Relaxed structures: MgSiO3

A uniaxial stress strained MgSiO3 along [100]. Positive strain is tensile. The atoms and the rest of the lattice relaxed, so that the only stress is the imposed one.

MgSiO3 (P21/c), relaxed in PBEsol:
{"group": "P2_1/c", "cell": {"a": 9.396, "b": 8.83, "c": 5.177, "beta": 103.42}, "sites": [["Mg", "4e", 0.2513, 0.1539, 0.5348], ["Mg", "4e", 0.2562, 0.5138, 0.5429], ["O", "4e", 0.1066, 0.7182, 0.4881], ["O", "4e", 0.1231, 0.0016, 0.3013], ["O", "4e", 0.1345, 0.1603, 0.8208], ["O", "4e", 0.3655, 0.5172, 0.2555], ["O", "4e", 0.3756, 0.1606, 0.2524], ["O", "4e", 0.3936, 0.6923, 0.8438], ["Si", "4e", 0.0429, 0.6586, 0.7466], ["Si", "4e", 0.4464, 0.6627, 0.1744]]}

MgSiO3 (P21/c), +1.2% uniaxial strain along [100], relaxed in PBEsol:
{"group": "P2_1/c", "cell": {"a": 9.508, "b": 8.79, "c": 5.165, "beta": 103.61}, "sites": [["Mg", "4e", 0.2513, 0.154, 0.5352], ["Mg", "4e", 0.2562, 0.5161, 0.5434], ["O", "4e", 0.1044, 0.7183, 0.4874], ["O", "4e", 0.1233, 0.0019, 0.3011], ["O", "4e", 0.1344, 0.1587, 0.8207], ["O", "4e", 0.3661, 0.5173, 0.2564], ["O", "4e", 0.3758, 0.1598, 0.2525], ["O", "4e", 0.3951, 0.6918, 0.8431], ["Si", "4e", 0.0412, 0.6576, 0.7456], ["Si", "4e", 0.4479, 0.662, 0.1751]]}

MgSiO3 (P21/c), +2.4% uniaxial strain along [100], relaxed in PBEsol:
{"group": "P2_1/c", "cell": {"a": 9.621, "b": 8.752, "c": 5.154, "beta": 103.79}, "sites": [["Mg", "4e", 0.2513, 0.154, 0.5355], ["Mg", "4e", 0.2561, 0.5182, 0.5437], ["O", "4e", 0.1022, 0.7182, 0.4864], ["O", "4e", 0.1237, 0.0021, 0.301], ["O", "4e", 0.1342, 0.1571, 0.8205], ["O", "4e", 0.3665, 0.5173, 0.2572], ["O", "4e", 0.3759, 0.159, 0.2522], ["O", "4e", 0.3966, 0.6914, 0.8429], ["Si", "4e", 0.0398, 0.6567, 0.7443], ["Si", "4e", 0.4495, 0.6613, 0.1761]]}

MgSiO3 (P21/c), +3.6% uniaxial strain along [100], relaxed in PBEsol:
{"group": "P2_1/c", "cell": {"a": 9.733, "b": 8.716, "c": 5.145, "beta": 103.98}, "sites": [["Mg", "4e", 0.2513, 0.1539, 0.5357], ["Mg", "4e", 0.256, 0.5202, 0.5439], ["O", "4e", 0.1001, 0.7183, 0.4856], ["O", "4e", 0.1239, 0.0022, 0.3008], ["O", "4e", 0.134, 0.1556, 0.8203], ["O", "4e", 0.367, 0.5174, 0.2578], ["O", "4e", 0.376, 0.1583, 0.2517], ["O", "4e", 0.3983, 0.691, 0.843], ["Si", "4e", 0.0384, 0.6558, 0.7432], ["Si", "4e", 0.451, 0.6607, 0.1773]]}

MgSiO3 (P21/c), +3.6% uniaxial strain along [100], other dimensions held, relaxed in PBEsol:
{"group": "P2_1/c", "cell": {"a": 9.734, "b": 8.83, "c": 5.188, "beta": 103.88}, "sites": [["Mg", "4e", 0.251, 0.1524, 0.533], ["Mg", "4e", 0.2555, 0.5175, 0.5408], ["O", "4e", 0.0998, 0.7198, 0.4871], ["O", "4e", 0.1247, 0.5001, 0.7982], ["O", "4e", 0.1334, 0.1562, 0.8178], ["O", "4e", 0.3664, 0.5184, 0.2557], ["O", "4e", 0.3755, 0.158, 0.2489], ["O", "4e", 0.3995, 0.6937, 0.8493], ["Si", "4e", 0.0393, 0.6568, 0.7439], ["Si", "4e", 0.4511, 0.6613, 0.1801]]}
